Crystal record: Ge3Sn2Se2Te3 (C2/m)

This crystal was built from Pb3Sn2Se2Te3 (C2/m; itself made from PbTe by substitution) by replacing Pb by Ge.

Method
PBEsol: plane-wave DFT (our DFT code), gave the structure
PET-OMat-S: machine-learned potential, relaxed for itself
r2SCAN: meta-GGA DFT (our DFT code), relaxed for itself
HISS: hybrid DFT (our DFT code), relaxed for itself

Computing times, on virtual CPUs of a shared AMD EPYC server
Method | k-points | One run
PBEsol (our DFT code) | 7×7×7 | 2.7 min on 1 CPU
r2SCAN (our DFT code) | 7×7×7 | 63 s on 2 CPUs
HISS (our DFT code) | 7×7×7 | 61 s on 16 CPUs
HSE06 (our DFT code) | 7×7×7 | 68 s on 16 CPUs
HSE06 (VASP) | 4×4×4 | not given
PET-OMat-S | n/a | under 1 s on 1 CPU
One run is the wall time to compute the 10-atom cell from scratch, at fixed geometry with those k-points, plus any analysis of its bands, orbitals and charges, which differs between methods.

A machine-learned potential finds that this structure, once disturbed, distorts and gains at least 18 meV per atom. Spin-orbit coupling is left out of the properties listed below, though the crystal holds Te. HISS is a doubly range-separated hybrid on PBE, with exact exchange only at middle range.

Properties
Property | PBEsol | PET-OMat-S | r2SCAN | HISS
Band gap (eV) | 0.00 | n/a | 0.00 | 0.21
Formation energy (eV/atom) | −0.194 | −0.186 | −0.120 | n/a
Volume per atom (Å³) | 26.05 | 27.62 | 27.21 | 27.12
Bulk modulus (GPa) | 52 | 41 | 42 | n/a
Shear modulus (GPa) | 34 | 23 | 32 | n/a
Debye temperature from elasticity (K) | 258 | 214 | 252 | n/a
Highest TO phonon at Γ (cm⁻¹) | 147 | 139 | 146 | n/a

It has no band gap in PBEsol.

Stability
The polar vibrations of monochalcogenides of Ge, Sn or Pb are sensitive to the pseudopotential, the basis and, with a narrow gap or none, the k-mesh. Under one functional, two programs can differ on them by tens of cm⁻¹, and even on whether the cell is stable, so a difference between methods needn't come from the functional. At 0 K, PBEsol finds it unstable, with imaginary vibration at the zone centre (down to 70i cm⁻¹).

Structure
The crystal is monoclinic, C2/m (No. 12), with a = 13.878 Å, b = 4.197 Å, c = 10.289 Å, β = 119.6°. Its sites are Se 4i (0.4009, 0, 0.0853); Sn 4i (0.5956, 0, 0.3814); Te 2c (0, 0, 1/2), 4i (0.2132, 0, 0.2848); Ge 4i (0.8017, 0, 0.1788), 2a (0, 0, 0). Sn has 1 Se at 2.91 and 5 Te at 3.04 to 3.13 Å.